Relaxed structures: PdCu

In PdCu, one Pd atom in 16 was replaced by Mg, Ge or As. All runs used one cell of 32 atoms, in which the atoms and the lattice relaxed.

PdCu (Pm-3m), relaxed in optB88-vdW (VASP):
{"group": "Pm-3m", "cell": {"a": 3.01}, "sites": [["Cu", "1b", 0.5, 0.5, 0.5], ["Pd", "1a", 0, 0, 0]]}

PdCu (Pm-3m), relaxed in BEEF-vdW (VASP):
{"group": "Pm-3m", "cell": {"a": 3.043}, "sites": [["Cu", "1b", 0.5, 0.5, 0.5], ["Pd", "1a", 0, 0, 0]]}

PdCu (Pm-3m), relaxed in HISS (our DFT code):
{"group": "Pm-3m", "cell": {"a": 3.001}, "sites": [["Cu", "1b", 0.5, 0.5, 0.5], ["Pd", "1a", 0, 0, 0]]}

Mg substituting for Pd in PdCu (Pm-3m), 1 in 16, relaxed in r2SCAN (our DFT code):
{"group": "Fm-3m", "cell": {"a": 11.932}, "sites": [["Cu", "32f", 0.1247, 0.1247, 0.3753], ["Cu", "32f", 0.1267, 0.1267, 0.1267], ["Mg", "4a", 0, 0, 0], ["Pd", "4b", 0, 0, 0.5], ["Pd", "8c", 0.25, 0.25, 0.25], ["Pd", "24d", 0, 0.25, 0.25], ["Pd", "24e", 0, 0, 0.247]]}

Mg substituting for Pd in PdCu (Pm-3m), 1 in 16, relaxed in PBEsol (our DFT code):
{"group": "Fm-3m", "cell": {"a": 11.864}, "sites": [["Cu", "32f", 0.1248, 0.1248, 0.3752], ["Cu", "32f", 0.1266, 0.1266, 0.1266], ["Mg", "4a", 0, 0, 0], ["Pd", "4b", 0, 0, 0.5], ["Pd", "8c", 0.25, 0.25, 0.25], ["Pd", "24d", 0, 0.25, 0.25], ["Pd", "24e", 0, 0, 0.2477]]}

Mg substituting for Pd in PdCu (Pm-3m), 1 in 16, relaxed in BEEF-vdW (VASP):
{"group": "Fm-3m", "cell": {"a": 12.184}, "sites": [["Cu", "32f", 0.1247, 0.1247, 0.3753], ["Cu", "32f", 0.1267, 0.1267, 0.1267], ["Mg", "4a", 0, 0, 0], ["Pd", "4b", 0, 0, 0.5], ["Pd", "8c", 0.25, 0.25, 0.25], ["Pd", "24d", 0, 0.25, 0.25], ["Pd", "24e", 0, 0, 0.247]]}

Mg substituting for Pd in PdCu (Pm-3m), 1 in 16, relaxed in r2SCAN+SOC (our DFT code):
{"group": "Fm-3m", "cell": {"a": 11.931}, "sites": [["Cu", "32f", 0.1247, 0.1247, 0.3753], ["Cu", "32f", 0.1267, 0.1267, 0.1267], ["Mg", "4a", 0, 0, 0], ["Pd", "4b", 0, 0, 0.5], ["Pd", "8c", 0.25, 0.25, 0.25], ["Pd", "24d", 0, 0.25, 0.25], ["Pd", "24e", 0, 0, 0.247]]}

Mg substituting for Pd in PdCu (Pm-3m), 1 in 16, relaxed in HSE06 (our DFT code):
{"group": "Fm-3m", "cell": {"a": 12.015}, "sites": [["Cu", "32f", 0.1247, 0.1247, 0.3753], ["Cu", "32f", 0.1269, 0.1269, 0.1269], ["Mg", "4a", 0, 0, 0], ["Pd", "4b", 0, 0, 0.5], ["Pd", "8c", 0.25, 0.25, 0.25], ["Pd", "24d", 0, 0.25, 0.25], ["Pd", "24e", 0, 0, 0.2466]]}

Mg substituting for Pd in PdCu (Pm-3m), 1 in 16, relaxed in HISS (our DFT code):
{"group": "Fm-3m", "cell": {"a": 12.014}, "sites": [["Cu", "32f", 0.1246, 0.1246, 0.3754], ["Cu", "32f", 0.1269, 0.1269, 0.1269], ["Mg", "4a", 0, 0, 0], ["Pd", "4b", 0, 0, 0.5], ["Pd", "8c", 0.25, 0.25, 0.25], ["Pd", "24d", 0, 0.25, 0.25], ["Pd", "24e", 0, 0, 0.2464]]}

Ge substituting for Pd in PdCu (Pm-3m), 1 in 16, relaxed in r2SCAN (our DFT code):
{"group": "Fm-3m", "cell": {"a": 11.911}, "sites": [["Cu", "32f", 0.124, 0.124, 0.124], ["Cu", "32f", 0.125, 0.125, 0.375], ["Ge", "4a", 0, 0, 0], ["Pd", "4b", 0, 0, 0.5], ["Pd", "8c", 0.25, 0.25, 0.25], ["Pd", "24d", 0, 0.25, 0.25], ["Pd", "24e", 0, 0, 0.2495]]}

Ge substituting for Pd in PdCu (Pm-3m), 1 in 16, relaxed in PBEsol (our DFT code):
{"group": "Fm-3m", "cell": {"a": 11.841}, "sites": [["Cu", "32f", 0.1239, 0.1239, 0.1239], ["Cu", "32f", 0.1251, 0.1251, 0.3749], ["Ge", "4a", 0, 0, 0], ["Pd", "4b", 0, 0, 0.5], ["Pd", "8c", 0.25, 0.25, 0.25], ["Pd", "24d", 0, 0.25, 0.25], ["Pd", "24e", 0, 0, 0.2498]]}

Ge substituting for Pd in PdCu (Pm-3m), 1 in 16, relaxed in BEEF-vdW (VASP):
{"group": "Fm-3m", "cell": {"a": 12.164}, "sites": [["Cu", "32f", 0.1242, 0.1242, 0.1242], ["Cu", "32f", 0.1249, 0.1249, 0.3751], ["Ge", "4a", 0, 0, 0], ["Pd", "4b", 0, 0, 0.5], ["Pd", "8c", 0.25, 0.25, 0.25], ["Pd", "24d", 0, 0.25, 0.25], ["Pd", "24e", 0, 0, 0.2492]]}

Ge substituting for Pd in PdCu (Pm-3m), 1 in 16, relaxed in r2SCAN+SOC (our DFT code):
{"group": "Fm-3m", "cell": {"a": 11.91}, "sites": [["Cu", "32f", 0.1239, 0.1239, 0.1239], ["Cu", "32f", 0.125, 0.125, 0.375], ["Ge", "4a", 0, 0, 0], ["Pd", "4b", 0, 0, 0.5], ["Pd", "8c", 0.25, 0.25, 0.25], ["Pd", "24d", 0, 0.25, 0.25], ["Pd", "24e", 0, 0, 0.2495]]}

Ge substituting for Pd in PdCu (Pm-3m), 1 in 16, relaxed in HSE06 (our DFT code):
{"group": "Fm-3m", "cell": {"a": 11.989}, "sites": [["Cu", "32f", 0.1246, 0.1246, 0.1246], ["Cu", "32f", 0.1246, 0.1246, 0.3754], ["Ge", "4a", 0, 0, 0], ["Pd", "4b", 0, 0, 0.5], ["Pd", "8c", 0.25, 0.25, 0.25], ["Pd", "24d", 0, 0.25, 0.25], ["Pd", "24e", 0, 0, 0.2477]]}

Ge substituting for Pd in PdCu (Pm-3m), 1 in 16, relaxed in HISS (our DFT code):
{"group": "Fm-3m", "cell": {"a": 11.984}, "sites": [["Cu", "32f", 0.1245, 0.1245, 0.3755], ["Cu", "32f", 0.1245, 0.1245, 0.1245], ["Ge", "4a", 0, 0, 0], ["Pd", "4b", 0, 0, 0.5], ["Pd", "8c", 0.25, 0.25, 0.25], ["Pd", "24d", 0, 0.25, 0.25], ["Pd", "24e", 0, 0, 0.2473]]}

As substituting for Pd in PdCu (Pm-3m), 1 in 16, relaxed in r2SCAN (our DFT code):
{"group": "Fm-3m", "cell": {"a": 11.923}, "sites": [["As", "4a", 0, 0, 0], ["Cu", "32f", 0.1244, 0.1244, 0.1244], ["Cu", "32f", 0.1252, 0.1252, 0.3748], ["Pd", "4b", 0, 0, 0.5], ["Pd", "8c", 0.25, 0.25, 0.25], ["Pd", "24d", 0, 0.25, 0.25], ["Pd", "24e", 0, 0, 0.2508]]}

As substituting for Pd in PdCu (Pm-3m), 1 in 16, relaxed in PBEsol (our DFT code):
{"group": "Fm-3m", "cell": {"a": 11.852}, "sites": [["As", "4a", 0, 0, 0], ["Cu", "32f", 0.1243, 0.1243, 0.1243], ["Cu", "32f", 0.1252, 0.1252, 0.3748], ["Pd", "4b", 0, 0, 0.5], ["Pd", "8c", 0.25, 0.25, 0.25], ["Pd", "24d", 0, 0.25, 0.25], ["Pd", "24e", 0, 0, 0.2509]]}

As substituting for Pd in PdCu (Pm-3m), 1 in 16, relaxed in optB88-vdW (VASP):
{"group": "Fm-3m", "cell": {"a": 12.054}, "sites": [["As", "4a", 0, 0, 0], ["Cu", "32f", 0.1251, 0.1251, 0.3749], ["Cu", "32f", 0.1252, 0.1252, 0.1252], ["Pd", "4b", 0, 0, 0.5], ["Pd", "8c", 0.25, 0.25, 0.25], ["Pd", "24d", 0, 0.25, 0.25], ["Pd", "24e", 0, 0, 0.2504]]}

As substituting for Pd in PdCu (Pm-3m), 1 in 16, relaxed in BEEF-vdW (VASP):
{"group": "Fm-3m", "cell": {"a": 12.175}, "sites": [["As", "4a", 0, 0, 0], ["Cu", "32f", 0.1247, 0.1247, 0.1247], ["Cu", "32f", 0.1251, 0.1251, 0.3749], ["Pd", "4b", 0, 0, 0.5], ["Pd", "8c", 0.25, 0.25, 0.25], ["Pd", "24d", 0, 0.25, 0.25], ["Pd", "24e", 0, 0, 0.2503]]}

As substituting for Pd in PdCu (Pm-3m), 1 in 16, relaxed in r2SCAN+SOC (our DFT code):
{"group": "Fm-3m", "cell": {"a": 11.923}, "sites": [["As", "4a", 0, 0, 0], ["Cu", "32f", 0.1244, 0.1244, 0.1244], ["Cu", "32f", 0.1251, 0.1251, 0.3749], ["Pd", "4b", 0, 0, 0.5], ["Pd", "8c", 0.25, 0.25, 0.25], ["Pd", "24d", 0, 0.25, 0.25], ["Pd", "24e", 0, 0, 0.2508]]}

As substituting for Pd in PdCu (Pm-3m), 1 in 16, relaxed in HSE06 (our DFT code):
{"group": "Fm-3m", "cell": {"a": 12.0}, "sites": [["As", "4a", 0, 0, 0], ["Cu", "32f", 0.1248, 0.1248, 0.3752], ["Cu", "32f", 0.1249, 0.1249, 0.1249], ["Pd", "4b", 0, 0, 0.5], ["Pd", "8c", 0.25, 0.25, 0.25], ["Pd", "24d", 0, 0.25, 0.25], ["Pd", "24e", 0, 0, 0.2492]]}

As substituting for Pd in PdCu (Pm-3m), 1 in 16, relaxed in HISS (our DFT code):
{"group": "Fm-3m", "cell": {"a": 11.995}, "sites": [["As", "4a", 0, 0, 0], ["Cu", "32f", 0.1248, 0.1248, 0.3752], ["Cu", "32f", 0.1248, 0.1248, 0.1248], ["Pd", "4b", 0, 0, 0.5], ["Pd", "8c", 0.25, 0.25, 0.25], ["Pd", "24d", 0, 0.25, 0.25], ["Pd", "24e", 0, 0, 0.2489]]}
